Crystal record: Bi2RuCoO6 (C2/m)

Bi2RuCoO6 was modelled from Bi2RuFeO6 (C2/m; itself made from BiFeO3 by substitution) by replacing Fe by Co.

How was it computed?
We optimised the atoms and lattice with plane-wave PBEsol in VASP, keeping the symmetry. We then ran the hybrid HSE06 (VASP) and TPSS (VASP) on the result. For comparison we relaxed it with the machine-learned potential MACE-MPA-0.

Computing times, on virtual CPUs of a shared Intel Xeon server
Method | k-points | One run
PBEsol (VASP) | 9×9×4 | 4.6 min on 8 CPUs
TPSS (VASP) | 9×9×4 | 22 min on 12 CPUs
HSE06 (VASP) | 5×5×2 | 37 min on 16 CPUs
MACE-MPA-0 | n/a | under 1 s on 1 CPU
One run is the wall time to compute the 10-atom cell from scratch, at fixed geometry with those k-points, plus any analysis of its bands, orbitals and charges, which differs between methods.

A machine-learned potential finds that this structure, once disturbed, distorts and gains at least 128 meV per atom. The density of states is a broadened average over interpolated bands, and can be 20% or more from the value at the Fermi level itself. The spins were started parallel, and another order may lie lower.

Where are the atoms?
The crystal is monoclinic (C2/m). Its primitive cell in POSCAR format:
Bi2RuCoO6
1.0
2.8167 -2.673 -0.0241
2.8167 2.673 -0.0241
-0.1445 0 7.761
O Co Ru Bi
6 1 1 2
Direct
0.5 0 0.5
0 0.5 0.5
0.4547 0.4547 0.7566
0.5 0 0
0 0.5 0
0.5453 0.5453 0.2434
0.5 0.5 0
0.5 0.5 0.5
0.0626 0.0626 0.7747
0.9374 0.9374 0.2253

What does the calculation predict?
Property | Method and value
Formation energy (eV/atom) | PBEsol gives −0.992
Spin moment per atom (μB) | PBEsol gives 0.11, HSE06 gives 0.20, TPSS gives 0.20
Volume per atom (Å³) | PBEsol gives 11.68, MACE-MPA-0 gives 13.00
Density of states at E_F (states/eV per atom) | PBEsol gives 0.55, TPSS gives 0.30

It has no band gap in PBEsol, and the states at the Fermi level are mainly Ru d and Co d.

What is known of its stability?
At 0 K, MACE-MPA-0 finds it unstable against strain.